VPt2S6 (P-3m1)

The starting structure is that of PtS2 (P-3m1), with 1/3 of the Pt replaced by V in one ordered arrangement.

The geometry is from rev-vdW-DF2 (VASP, 500 eV cutoff) under symmetry constraints. Values from r2SCAN+rVV10 (VASP) follow a separate relaxation.

Computing times, on virtual CPUs of a shared Intel Xeon server
Method | k-points | One run
rev-vdW-DF2 (VASP) | 10×10×2 | not given
OFR2 (VASP) | 10×10×2 | not given
r2SCAN+rVV10 (VASP) | 10×10×2 | not given
HSE12s (VASP) | 6×6×1 | not given
PBEsol+DMFT (w2dynamics) | 12×12×2 | 7.8 min on 8 CPUs
One run is the wall time to compute the 9-atom cell from scratch, at fixed geometry with those k-points, plus any analysis of its bands, orbitals and charges, which differs between methods. DMFT's k-points and times are for primitive cells, which can have fewer atoms, and one run covers its bands and all the iterations of its loop.

The formation energy's elemental references include the S8 molecule. The anisotropy is the energy with the spins across an axis, as a mean over such directions, less that with them along it. Here that axis is the crystal's main axis of symmetry. It is the spin-orbit part alone, with no dipolar or shape energy, for a perfectly ordered crystal at 0 K, from the magnetic force theorem on a finer k-mesh than the one listed (in the first method, 21×21×4). In tests on 17 metals, PBEsol gave the measured sign for 16, but came within a factor of two for only 10. A semiconductor whose gap it closes can get the wrong sign, as MnTe did. The spins were started parallel, and another order may lie lower.

{"space_group": "P-3m1 (No. 164)", "abc_angstrom": [3.502, 3.502, 15.391], "angles": [90, 90, 120], "sites": [["S", "2d", 0.3333, 0.6667, 0.0859], ["S", "2d", 0.6667, 0.3333, 0.2517], ["S", "2d", 0.3333, 0.6667, 0.4165], ["V", "1a", 0, 0, 0], ["Pt", "2c", 0, 0, 0.3342]]}

Formation energy (eV/atom): rev-vdW-DF2 gives −0.618, r2SCAN+rVV10 gives −0.678
Spin moment per atom (μB): rev-vdW-DF2 gives 0.12, r2SCAN+rVV10 gives 0.12
Volume per atom (Å³): rev-vdW-DF2 gives 18.16, r2SCAN+rVV10 gives 18.53
Magnetocrystalline anisotropy (positive for an easy axis), in meV/atom: rev-vdW-DF2 gives 0.013

It has no band gap in rev-vdW-DF2, and the states at the Fermi level are mainly V d and S p. The hybrid HSE06+D3(BJ) in the program VASP has no result, as it failed a test of convergence. Dynamical mean-field theory (PBEsol+DMFT in w2dynamics; U = 4.9 eV and J = 0.64 eV on V d; a static U of 3 eV on S p) describes the paramagnet at 600 K. Such results depend on U and J, and some true Mott insulators stay metals. The paramagnet is a metal whose quasiparticles are damped, so its mass enhancement is rough. It has a mass enhancement of 1.9 and unscreened d moments of up to 1.1 μB.

At 0 K, rev-vdW-DF2 finds no imaginary vibration at the zone centre.